Ta2VRh3Ni6 (C2/m)

This crystal was derived from VRhNi2 (P4/mmm) by replacing 66.7% of the V by Ta in an ordered pattern.

Method
Structure relaxed by r2SCAN in a DFT program. Relaxed separately: PBEsol and the machine-learned potential PET-OMat-S.

Computing times, on virtual CPUs of a shared AMD EPYC server
Method | k-points | One run
r2SCAN | 8×8×6 | 84 s on 6 CPUs
PBEsol | 8×8×6 | 59 s on 4 CPUs
PET-OMat-S | n/a | 1.6 s on 1 CPU
One run is the wall time to compute the 12-atom cell from scratch, at fixed geometry with those k-points, plus any analysis of its bands, orbitals and charges, which differs between methods.

r2SCAN tends to overstate a metal's moments. Bulk Ta2VRh3Ni6 was computed with parallel spins. At its relaxed geometry under PBEsol, one antiparallel start ends within 15 meV per magnetic atom, so the true order is left open. That test may not hold for r2SCAN, which finds much larger moments.

Structure
The crystal is monoclinic (C2/m). Its primitive cell in POSCAR format:
Ta2VRh3Ni6
1.0
3.6606 -3.6606 0
-3.6591 0.0015 -3.7479
3.6561 3.6561 -3.7465
Ta V Ni Rh
2 1 6 3
Direct
0.9999 0.9998 0.9965
0.6668 0.3335 0.6701
0.3333 0.6667 0.3333
0.4967 0.4981 0.0031
0.8333 0.1667 0.3333
0.17 0.8353 0.6635
0.0014 0.4981 0.0031
0.3333 0.1667 0.3333
0.6653 0.8353 0.6635
0.8333 0.6667 0.3333
0.1705 0.341 0.6599
0.4962 0.9923 0.0067

Properties
Method | Formation energy (eV/atom) | Spin moment per atom (μB) | Volume per atom (Å³) | Bulk modulus (GPa)
r2SCAN | −0.385 | 0.04 | 12.54 | 249
PBEsol | −0.404 | 0.02 | 12.39 | 257
PET-OMat-S | −0.381 | n/a | 12.85 | 220

It has no band gap in r2SCAN, and the states at the Fermi level are mainly Ni d and V d.

Stability
At 0 K, PBEsol finds no imaginary vibration at the zone centre. Its r2SCAN energy of mixing from VRhNi2 and TaRhNi2 in the P4/mmm structure is +5 meV/atom.